Orthorhombic Ag2CoF4 from first principles

The starting structure is that of Li2CuF4 (P21/c), with Cu replaced by Co, and Li replaced by Ag.

Method
VASP relaxed the atoms and the lattice in PBE+U, with PBE PAW potentials (F, Co, Ag), a 520 eV cutoff, Gaussian smearing of 0.05 eV, U = 3.32 eV on Co d and 7×2×4 k-points along the computed cell's own vectors. r2SCAN was run once at that geometry, with no U, from the same starting spins. The spins are collinear and spin–orbit coupling is left out, so no moment has an orbital part. An atom's moment is the part within a sphere round it, so the atoms' moments needn't add up to the cell's. In a test, such moments on V to Ni lay typically 0.2 to 0.4 μB from measured ordered moments. In a test, a search of spin orders like the one below ended with antiparallel spins for three in four known antiferromagnets, and with parallel ones for seven in eight ferromagnets.

Computing times, on virtual CPUs of a shared Intel Xeon server
Method | k-points | Work | Runs | Total CPU time
PBE+U (VASP) | 7×2×4 | 1 cell of 14 atoms, relaxed | 9 | 26 h
r2SCAN (VASP) | 7×2×4 | 1 cell of 14 atoms, fixed geometry | 1 | 88 min
A total includes any relaxation, mostly from another method's geometry, and further runs for band edges, spin states, other properties or references, whose cells and meshes can differ.

The atoms moved far, or the cell changed much in shape, as it relaxed. So its bonds may not be those of the starting structure. The PBE+U formation energy is against the pure elements, each relaxed by the same method but with no U on Co. It includes the fitted corrections of Wang et al. (2021) that the Materials Project uses: −0.462 eV for each F and −1.638 eV for each Co. In a test on known compounds, such values lay typically 0.05 eV per atom from measured enthalpies, and over 0.18 in one case of ten. It doesn't show whether the crystal is stable against other compounds.

Structure
The crystal is orthorhombic (Pbam). Its 14-atom cell in extended XYZ format, in Å:
14
Lattice="3.1611 0 0.4104 0 10.6154 0 -0.7661 0 5.9003" pbc="T T T"
F -0.29 7.207 2.233
F -0.673 8.716 5.183
F 1.364 4.912 1.872
F 1.414 10.22 1.488
F 0.981 0.395 4.822
F 1.031 5.703 4.439
F -0.093 1.899 0.718
F -0.476 3.409 3.668
Co -0.383 5.308 2.95
Co 0 0 0
Ag 1.541 7.106 0.513
Ag 1.238 1.798 2.847
Ag 1.158 8.817 3.463
Ag 0.855 3.509 5.797

Spin moments in μB, in the same order of atoms:
PBE+U: 0.03 0.03 0.05 0.05 0.05 0.05 0.03 0.03 2.79 2.79 0.01 0.01 0.01 0.01
r2SCAN: 0.04 0.04 0.06 0.06 0.06 0.06 0.04 0.04 2.76 2.76 0.00 0.00 0.00 0.00

Results
Net spin moment of the 14-atom cell: PBE+U gives 6.00 μB, r2SCAN gives 6.00 μB
Formation energy: PBE+U gives −1.697 eV/atom
Volume: PBE+U gives 14.38 Å³ per atom

In PBE+U the state given has parallel spins, and a gap at the computed k-points. Its spins started with sizes of 4 μB on Co. The crystal was first relaxed from a start with parallel spins, and two other patterns of signs were then tried at that geometry. The first state is the one given. The nearest other had antiparallel spins that cancel, and lay within 1 meV per atom of Co of it, above or below. So small a difference leaves the true order open. The relaxation kept the symmetry of the atoms and their starting spins. Any distortions of under 0.02 Å were then averaged out. The crystal started in the space group P21/c and ended in Pbam.